Relaxed structures: SrMgHfTiO6

In SrMgHfTiO6, every Ti atom was replaced by Zr or Pb. Each began in the structure of SrMgHfTiO6, and the atoms and the lattice relaxed within its symmetry.

SrMgHfPbO6 (Pmm2), held on the lattice of SrMgHfTiO6, relaxed in PBEsol (VASP):
{"group": "Pmm2", "cell": {"a": 5.56, "b": 5.612, "c": 4.16}, "sites": [["Hf", "1b", 0, 0.5, 0.5164], ["Mg", "1a", 0, 0, 0.2365], ["O", "1b", 0, 0.5, 0.9786], ["O", "1c", 0.5, 0, 0.9948], ["O", "4i", 0.2395, 0.249, 0.4168], ["Pb", "1c", 0.5, 0, 0.5165], ["Sr", "1d", 0.5, 0.5, 0.0321]]}
